Trigonal ZrMo3C2N2 from first principles

The starting structure is that of MoN (P6_3/mmc), with 1/2 of the N replaced by C and 1/4 of the Mo replaced by Zr in one ordered arrangement.

r2SCAN: meta-GGA DFT (VASP), gave the structure
PBEsol: plane-wave DFT (VASP), relaxed for itself
PET-OMAD-S: machine-learned potential, relaxed for itself

Computing times, on virtual CPUs of a shared AMD EPYC server
Method | k-points | One run
r2SCAN (VASP) | 14×14×3 | not given
r2SCAN (GPAW) | 14×14×3 | 3.5 min on 8 CPUs
PBEsol (VASP) | 14×14×3 | not given
PET-OMAD-S | n/a | under 1 s on 1 CPU
One run is the wall time to compute the 8-atom cell from scratch, at fixed geometry with those k-points, plus any analysis of its bands, orbitals and charges, which differs between methods.

A machine-learned potential finds that this structure, once disturbed, distorts and gains at least 11 meV per atom. The formation energy's elemental references include diamond-cubic C. The density of states is a broadened average over interpolated bands, and can be 20% or more from the value at the Fermi level itself. The k-mesh alone can make changes of about 3% in the density of states, so its trend here is hardly resolved.

The crystal is trigonal (P-3m1). Its primitive cell in fractional coordinates:
a, b, c = 2.958, 2.958, 11.573 Å; α, β, γ = 90°, 90°, 120°
C 0.6667 0.3333 0.857
C 0.3333 0.6667 0.143
N 0.6667 0.3333 0.383
N 0.3333 0.6667 0.617
Zr 0 0 0
Mo 0 0 0.7444
Mo 0 0 0.2556
Mo 0 0 0.5

Property | r2SCAN | PBEsol | PET-OMAD-S
Formation energy (eV/atom) | −0.296 | −0.343 | −0.349
Volume per atom (Å³) | 10.96 | 10.71 | 10.67
Bulk modulus (GPa) | n/a | n/a | 297
Density of states at E_F (states/eV per atom) | 0.40 | 0.37 | n/a

It has no band gap in r2SCAN, and the states at the Fermi level are mainly Mo d.

At 0 K, PET-OMAD-S finds it unstable, with imaginary vibration in a supercell of 32 atoms (down to 162i cm⁻¹).